Relaxed structures: WMoSe4

In WMoSe4, one W atom in 4 was replaced by V, In or Sb. All runs used one cell of 24 atoms, in which the atoms and the lattice relaxed.

In substituting for W in WMoSe4 (P-6m2), 1 in 4, relaxed in rev-vdW-DF2 (VASP):
{"group": "P-6m2", "cell": {"a": 6.752, "c": 12.897}, "sites": [["In", "1a", 0, 0, 0], ["Mo", "1f", "2/3", "1/3", 0.5], ["Mo", "3k", 0.1667, 0.3335, 0.5], ["Se", "2g", 0, 0, 0.3719], ["Se", "2i", "2/3", "1/3", 0.1259], ["Se", "6n", 0.1752, 0.3504, 0.1343], ["Se", "6n", 0.5, 0, 0.3719], ["W", "3j", 0.007, 0.5035, 0]]}

Sb substituting for W in WMoSe4 (P-6m2), 1 in 4, spin-polarized, relaxed in rev-vdW-DF2 (VASP):
{"group": "P-6m2", "cell": {"a": 6.793, "c": 12.867}, "sites": [["Mo", "1f", "2/3", "1/3", 0.5], ["Mo", "3k", 0.1667, 0.3335, 0.5], ["Sb", "1a", 0, 0, 0], ["Se", "2g", 0, 0, 0.3721], ["Se", "2i", "2/3", "1/3", 0.1249], ["Se", "6n", 0.1767, 0.3535, 0.1335], ["Se", "6n", 0.5, 0.0001, 0.372], ["W", "3j", 0.0096, 0.5048, 0]]}
